CsRbTl2Cl6 (F-43m)

CsRbTl2Cl6 was built from CsTlCl3 (Fm-3m) by replacing 50% of the Cs by Rb in an ordered pattern.

VASP relaxed the cell in r2SCAN, with PBE PAW potentials (Cl, Rb_sv, Cs_sv, Tl_d), a 450 eV cutoff, Gaussian smearing of 0.02 eV. That geometry also served for the hybrid HSE06@PBE (GPAW). A copy was also relaxed with PBEsol (VASP).

Computing times, on virtual CPUs of a shared Intel Xeon server
Method | k-points | One run
r2SCAN (VASP) | 4×4×4 | not given
r2SCAN (GPAW) | 4×4×4 | 2.7 min on 8 CPUs
PBEsol (VASP) | 4×4×4 | not given
MS2 (VASP) | 4×4×4 | not given
HSE06@PBE (GPAW) | 3×3×3 | 2.2 min on 4 CPUs
One run is the wall time to compute the 10-atom cell from scratch, at fixed geometry with those k-points, plus any analysis of its bands, orbitals and charges, which differs between methods.

A machine-learned potential finds that this structure, once disturbed, distorts and gains at least 20 meV per atom. Spin-orbit coupling is left out of the properties listed below, though the crystal holds Tl.

The crystal is cubic (F-43m). Its primitive cell in POSCAR format:
CsRbTl2Cl6
1.0
3.9351 5.5651 -3.9351
3.9351 5.5651 3.9351
7.8703 0 0
Cl Rb Cs Tl
6 1 1 2
Direct
0.766 0.234 0.234
0.234 0.234 0.766
0.234 0.766 0.766
0.234 0.766 0.234
0.766 0.234 0.766
0.766 0.766 0.234
0.75 0.75 0.75
0.25 0.25 0.25
0.5 0.5 0.5
0 0 0

Property | Method and value
Band gap (eV) | r2SCAN gives 1.19, HSE06@PBE gives 1.57, PBEsol gives 0.69
Formation energy (eV/atom) | r2SCAN gives −1.516, PBEsol gives −1.326
Volume per atom (Å³) | r2SCAN gives 34.47, PBEsol gives 33.37
Harmonic-mean electron mass (m_e) | r2SCAN gives 0.306, PBEsol gives 0.255
Harmonic-mean hole mass (m_e) | r2SCAN gives 0.61, PBEsol gives 0.57
Mean electronic permittivity | PBEsol gives 5.40

In r2SCAN the gap is indirect; the valence edge is mainly Cl p and Tl s; the conduction edge is mainly Tl s and Cl p.

At 0 K, PBEsol finds it unstable, with imaginary vibration at the zone centre (down to 45i cm⁻¹).